Relaxed structures: MgSiP2

One point defect at a time was put into MgSiP2: Si vacancy; P vacancy. The perfect cell has 32 atoms. Its lattice was held, and the atoms relaxed.

A neutral Si vacancy in MgSiP2 (I-42d), 32-atom cell, relaxed in PBEsol (VASP):
31
Lattice="0 8.11 0 0 0 8.11 10.0764 -4.055 -4.055" pbc="T T T"
P 8.78 3.833 -3.072
Si 7.472 2.112 -2.197
Mg 7.806 -2.098 -2.054
P 8.843 0.268 -1.879
P 6.219 2.166 -0.324
P 1.623 6.898 -0.166
Mg 5.004 -0.11 -0.124
P 1.327 1.008 -0.003
Si 5.036 4.047 0.016
P 6.435 -2.263 0.18
Mg 7.46 1.854 1.807
P 3.627 3.753 1.783
Si 2.47 1.759 1.891
P 8.974 -0.257 1.988
P 3.851 0.022 2.129
Mg 2.469 6.013 2.094
Si 7.526 -2.061 2.177
P 8.402 4.035 2.816
P 1.131 2.088 3.805
Mg 5.074 3.954 3.92
P 6.256 -1.908 3.992
Si 5.037 -0.067 3.99
Mg 9.656 1.338 4.046
P 6.3 1.732 4.062
Si -0.001 4.047 4.079
P 1.211 5.957 4.315
Mg 0.395 0.055 5.372
P 3.753 -0.037 5.774
Mg 2.494 2.185 6.09
Si 2.662 6.168 6.064
P 3.864 4.286 6.214

A neutral P vacancy in MgSiP2 (I-42d), 32-atom cell, spin-polarized, relaxed in PBEsol (VASP):
{"group": "C2", "cell": {"a": 11.469, "b": 11.469, "c": 11.594, "beta": 119.64}, "sites": [["Mg", "4c", 0.1713, 0.1671, 0.0952], ["Mg", "4c", 0.1848, 0.6931, 0.1276], ["Mg", "4c", 0.1893, 0.4411, 0.6243], ["Mg", "4c", 0.1958, 0.9298, 0.6317], ["P", "2a", 0, 0.5409, 0], ["P", "2b", 0, 0.296, 0.5], ["P", "2b", 0, 0.7933, 0.5], ["P", "4c", 0.0958, 0.8239, 0.2431], ["P", "4c", 0.0998, 0.2973, 0.2364], ["P", "4c", 0.1068, 0.5606, 0.7556], ["P", "4c", 0.1084, 0.0645, 0.7444], ["P", "4c", 0.2452, 0.5859, 0.4908], ["P", "4c", 0.2485, 0.8352, 0.9976], ["Si", "4c", 0.0566, 0.6927, 0.3677], ["Si", "4c", 0.0617, 0.433, 0.8768], ["Si", "4c", 0.062, 0.1861, 0.3773], ["Si", "4c", 0.0694, 0.9541, 0.8836]]}
